Relaxed structures: Sc2InAlN4

In Sc2InAlN4, every In atom was replaced by Ga or Y. Each began in the structure of Sc2InAlN4, and the atoms and the lattice relaxed within its symmetry.

Sc2GaAlN4 (C2/m), relaxed in PBE (VASP):
{"group": "C2/m", "cell": {"a": 10.087, "b": 3.101, "c": 5.369, "beta": 100.35}, "sites": [["Al", "2c", 0, 0, 0.5], ["Ga", "2b", 0, 0.5, 0], ["N", "4i", 0.1165, 0.5, 0.3794], ["N", "4i", 0.1191, 0, 0.865], ["Sc", "4i", 0.2477, 0, 0.2496]]}

Sc2YAlN4 (C2/m), relaxed in PBE (VASP):
{"group": "C2/m", "cell": {"a": 10.62, "b": 3.199, "c": 5.591, "beta": 99.45}, "sites": [["Al", "2c", 0, 0, 0.5], ["N", "4i", 0.1192, 0.5, 0.3929], ["N", "4i", 0.1307, 0, 0.8611], ["Sc", "4i", 0.2479, 0.5, 0.7416], ["Y", "2b", 0, 0.5, 0]]}

Sc2YAlN4 (C2/m), held on the lattice of Sc2InAlN4, relaxed in PBE (VASP):
{"group": "C2/m", "cell": {"a": 10.353, "b": 3.18, "c": 5.527, "beta": 100.64}, "sites": [["Al", "2c", 0, 0, 0.5], ["N", "4i", 0.1198, 0.5, 0.3929], ["N", "4i", 0.1296, 0, 0.8576], ["Sc", "4i", 0.2487, 0.5, 0.7417], ["Y", "2b", 0, 0.5, 0]]}
